Hexagonal Mg6Se2STe3 from first principles

Mg6Se2STe3 was built from Fe2STe (P-6m2; itself made from FeS by substitution) by replacing Fe by Mg, then replacing 66.7% of the S by Se in an ordered pattern.

We optimised the atoms and lattice with plane-wave PBE in VASP, keeping the symmetry. We then ran the hybrid HSE06+D3(BJ) (VASP) on the result. For comparison we relaxed it with the machine-learned potential PET-OMAD-S.

Computing times, on virtual CPUs of a shared server
Method | k-points | Work | Runs | Total CPU time
PBE (VASP) | 4×4×4 | 4 cells of 12 atoms, relaxed, some with phonons, elastic constants and permittivity | 68 | 3.1 h
HSE06+D3(BJ) (VASP) | 2×3×3 | 4 cells of 12 atoms, fixed geometry | 4 | 38 min
PET-OMAD-S | n/a | 4 cells of 12 atoms, relaxed, some with phonons and elastic constants | 37 | 0.4 min
This crystal was computed as one of a series. A total includes any relaxation, mostly from another method's geometry, and further runs for band edges, spin states, other properties or references, whose cells and meshes can differ.

Spin-orbit coupling is left out of the properties listed below, though the crystal holds Te. The formation energy's elemental references include the S8 molecule.

data_Mg6Se2STe3
_symmetry_space_group_name_H-M 'P-62m'
_symmetry_Int_Tables_number 189
_cell_length_a 6.957
_cell_length_b 6.957
_cell_length_c 6.666
_cell_angle_alpha 90
_cell_angle_beta 90
_cell_angle_gamma 120
loop_
_atom_site_label
_atom_site_fract_x
_atom_site_fract_y
_atom_site_fract_z
Se1 0.3333 0.6667 0.5
S1 0 0 0.5
Mg1 0 0.3224 0.265
Te1 0 0.6641 0

At 0 K, PBE finds no imaginary vibration at the zone centre.

Property | Method and value
Band gap (eV) | PBE gives 1.11, HSE06+D3(BJ) gives 1.85
Formation energy (eV/atom) | PBE gives −1.002, PET-OMAD-S gives −1.035
Volume per atom (Å³) | PBE gives 23.28, PET-OMAD-S gives 22.53
Bulk modulus (GPa) | PBE gives 54, PET-OMAD-S gives 56
Harmonic-mean electron mass (m_e) | PBE gives 0.324
Shear modulus (GPa) | PBE gives 23, PET-OMAD-S gives 25

In PBE the gap is direct in this ordered cell; the valence edge is mainly Te p; the conduction edge is mainly Mg s.